Relaxed structures: MgZrCu4

In MgZrCu4, every Mg atom was replaced by Li, Cd or In. Each began in the structure of MgZrCu4, and the atoms and the lattice relaxed within its symmetry.

MgZrCu4 (F-43m), relaxed in PBEsol (VASP):
{"group": "F-43m", "cell": {"a": 6.975}, "sites": [["Cu", "16e", 0.1253, 0.1253, 0.6253], ["Mg", "4a", 0, 0, 0], ["Zr", "4c", 0.25, 0.25, 0.25]]}

MgZrCu4 (F-43m), relaxed in revTPSS (VASP):
{"group": "F-43m", "cell": {"a": 6.98}, "sites": [["Cu", "16e", 0.1253, 0.1253, 0.6253], ["Mg", "4a", 0, 0, 0], ["Zr", "4c", 0.25, 0.25, 0.25]]}

MgZrCu4 (F-43m), relaxed in mBEEF (VASP):
{"group": "F-43m", "cell": {"a": 6.985}, "sites": [["Cu", "16e", 0.1254, 0.1254, 0.6254], ["Mg", "4a", 0, 0, 0], ["Zr", "4c", 0.25, 0.25, 0.25]]}

MgZrCu4 (F-43m), relaxed in BLYP (SIESTA):
{"group": "F-43m", "cell": {"a": 7.124}, "sites": [["Cu", "16e", 0.1255, 0.1255, 0.6255], ["Mg", "4a", 0, 0, 0], ["Zr", "4c", 0.25, 0.25, 0.25]]}

LiZrCu4 (F-43m), relaxed in PBEsol (VASP):
{"group": "F-43m", "cell": {"a": 6.885}, "sites": [["Cu", "16e", 0.1258, 0.1258, 0.6258], ["Li", "4a", 0, 0, 0], ["Zr", "4c", 0.25, 0.25, 0.25]]}

LiZrCu4 (F-43m), relaxed in mBEEF (VASP):
{"group": "F-43m", "cell": {"a": 6.902}, "sites": [["Cu", "16e", 0.1262, 0.1262, 0.6262], ["Li", "4a", 0, 0, 0], ["Zr", "4c", 0.25, 0.25, 0.25]]}

LiZrCu4 (F-43m), relaxed in BLYP (SIESTA):
{"group": "F-43m", "cell": {"a": 7.043}, "sites": [["Cu", "16e", 0.1258, 0.1258, 0.6258], ["Li", "4a", 0, 0, 0], ["Zr", "4c", 0.25, 0.25, 0.25]]}

CdZrCu4 (F-43m), relaxed in PBEsol (VASP):
{"group": "F-43m", "cell": {"a": 6.966}, "sites": [["Cd", "4a", 0, 0, 0], ["Cu", "16e", 0.1251, 0.1251, 0.6251], ["Zr", "4c", 0.25, 0.25, 0.25]]}

CdZrCu4 (F-43m), relaxed in mBEEF (VASP):
{"group": "F-43m", "cell": {"a": 6.988}, "sites": [["Cd", "4a", 0, 0, 0], ["Cu", "16e", 0.125, 0.125, 0.625], ["Zr", "4c", 0.25, 0.25, 0.25]]}

CdZrCu4 (F-43m), relaxed in BLYP (SIESTA):
{"group": "F-43m", "cell": {"a": 7.144}, "sites": [["Cd", "4a", 0, 0, 0], ["Cu", "16e", 0.1251, 0.1251, 0.6251], ["Zr", "4c", 0.25, 0.25, 0.25]]}

InZrCu4 (F-43m), relaxed in PBEsol (VASP):
{"group": "F-43m", "cell": {"a": 7.007}, "sites": [["Cu", "16e", 0.1246, 0.1246, 0.6246], ["In", "4a", 0, 0, 0], ["Zr", "4c", 0.25, 0.25, 0.25]]}

InZrCu4 (F-43m), relaxed in revTPSS (VASP):
{"group": "F-43m", "cell": {"a": 7.008}, "sites": [["Cu", "16e", 0.1247, 0.1247, 0.6247], ["In", "4a", 0, 0, 0], ["Zr", "4c", 0.25, 0.25, 0.25]]}

InZrCu4 (F-43m), relaxed in mBEEF (VASP):
{"group": "F-43m", "cell": {"a": 7.025}, "sites": [["Cu", "16e", 0.1244, 0.1244, 0.6244], ["In", "4a", 0, 0, 0], ["Zr", "4c", 0.25, 0.25, 0.25]]}

InZrCu4 (F-43m), relaxed in BLYP (SIESTA):
{"group": "F-43m", "cell": {"a": 7.205}, "sites": [["Cu", "16e", 0.1243, 0.1243, 0.6243], ["In", "4a", 0, 0, 0], ["Zr", "4c", 0.25, 0.25, 0.25]]}
